Relaxed structures: WMoGe2Si2

One point defect at a time was put into WMoGe2Si2: Ge-on-Si antisite (next to 3 Ge, 3 Mo, 2 Si and 2 W); Mo vacancy. The perfect cell has 36 atoms. Its lattice was held, and the atoms relaxed.

A neutral Ge-on-Si antisite (next to 3 Ge, 3 Mo, 2 Si and 2 W) in WMoGe2Si2 (Amm2), 36-atom cell, relaxed in r2SCAN:
{"group": "Imm2", "cell": {"a": 9.232, "b": 13.863, "c": 7.993}, "sites": [["Ge", "2a", 0, 0, 0.3343], ["Ge", "2a", 0, 0, 0.6653], ["Ge", "2b", 0, 0.5, 0.1646], ["Ge", "4c", 0.2497, 0, 0.8361], ["Ge", "4d", 0, 0.1684, 0.1622], ["Ge", "4d", 0, 0.3334, 0.6643], ["Ge", "8e", 0.2498, 0.1665, 0.3369], ["Mo", "2a", 0, 0, 0.001], ["Mo", "2b", 0, 0.5, 0.5038], ["Mo", "4d", 0, 0.168, 0.5054], ["Mo", "4d", 0, 0.3336, 0.0041], ["Si", "2b", 0, 0.5, 0.837], ["Si", "4c", 0.2468, 0.5, 0.6615], ["Si", "4d", 0, 0.1668, 0.8363], ["Si", "4d", 0, 0.3336, 0.3368], ["Si", "8e", 0.2499, 0.3332, 0.1635], ["W", "4c", 0.2479, 0.5, 0.9972], ["W", "8e", 0.2499, 0.3334, 0.4961]]}

A neutral Ge-on-Si antisite (next to 3 Ge, 3 Mo, 2 Si and 2 W) in WMoGe2Si2 (Amm2), 36-atom cell, relaxed in PBEsol:
{"group": "Imm2", "cell": {"a": 9.188, "b": 13.799, "c": 7.998}, "sites": [["Ge", "2a", 0, 0, 0.3344], ["Ge", "2a", 0, 0, 0.666], ["Ge", "2b", 0, 0.5, 0.8349], ["Ge", "4c", 0.2498, 0, 0.1643], ["Ge", "4d", 0, 0.1683, 0.8373], ["Ge", "4d", 0, 0.3334, 0.3352], ["Ge", "8e", 0.2498, 0.1665, 0.6635], ["Mo", "2a", 0, 0, 0.9988], ["Mo", "2b", 0, 0.5, 0.4961], ["Mo", "4d", 0, 0.168, 0.4944], ["Mo", "4d", 0, 0.3336, 0.9957], ["Si", "2b", 0, 0.5, 0.1635], ["Si", "4c", 0.2471, 0.5, 0.338], ["Si", "4d", 0, 0.1668, 0.1642], ["Si", "4d", 0, 0.3336, 0.6637], ["Si", "8e", 0.2499, 0.3332, 0.8361], ["W", "4c", 0.2479, 0.5, 0.0029], ["W", "8e", 0.2499, 0.3334, 0.504]]}

A neutral Mo vacancy in WMoGe2Si2 (Amm2), 36-atom cell, relaxed in r2SCAN:
{"group": "Imm2", "cell": {"a": 9.232, "b": 13.863, "c": 7.993}, "sites": [["Ge", "2a", 0, 0, 0.6646], ["Ge", "2b", 0, 0.5, 0.1682], ["Ge", "4c", 0.2383, 0, 0.843], ["Ge", "4d", 0, 0.1537, 0.1532], ["Ge", "4d", 0, 0.334, 0.6644], ["Ge", "8e", 0.2499, 0.1674, 0.3357], ["Mo", "2b", 0, 0.5, 0.5046], ["Mo", "4d", 0, 0.1684, 0.5033], ["Mo", "4d", 0, 0.3339, 0.0036], ["Si", "2a", 0, 0, 0.3437], ["Si", "2b", 0, 0.5, 0.8387], ["Si", "4c", 0.2454, 0.5, 0.6615], ["Si", "4d", 0, 0.1696, 0.8359], ["Si", "4d", 0, 0.332, 0.3335], ["Si", "8e", 0.2465, 0.3334, 0.1642], ["W", "4c", 0.2488, 0, 0.4967], ["W", "8e", 0.2492, 0.1662, 0.9965]]}

A neutral Mo vacancy in WMoGe2Si2 (Amm2), 36-atom cell, relaxed in PBEsol:
{"group": "Imm2", "cell": {"a": 9.188, "b": 13.799, "c": 7.998}, "sites": [["Ge", "2a", 0, 0, 0.3352], ["Ge", "2b", 0, 0.5, 0.8312], ["Ge", "4c", 0.2385, 0, 0.1571], ["Ge", "4d", 0, 0.154, 0.8463], ["Ge", "4d", 0, 0.3341, 0.3351], ["Ge", "8e", 0.25, 0.1673, 0.6646], ["Mo", "2b", 0, 0.5, 0.4954], ["Mo", "4d", 0, 0.1685, 0.4967], ["Mo", "4d", 0, 0.3338, 0.9964], ["Si", "2a", 0, 0, 0.6569], ["Si", "2b", 0, 0.5, 0.1618], ["Si", "4c", 0.247, 0.5, 0.3383], ["Si", "4d", 0, 0.1687, 0.1643], ["Si", "4d", 0, 0.3318, 0.667], ["Si", "8e", 0.2467, 0.3334, 0.8357], ["W", "4c", 0.249, 0, 0.5032], ["W", "8e", 0.2494, 0.1663, 0.0035]]}
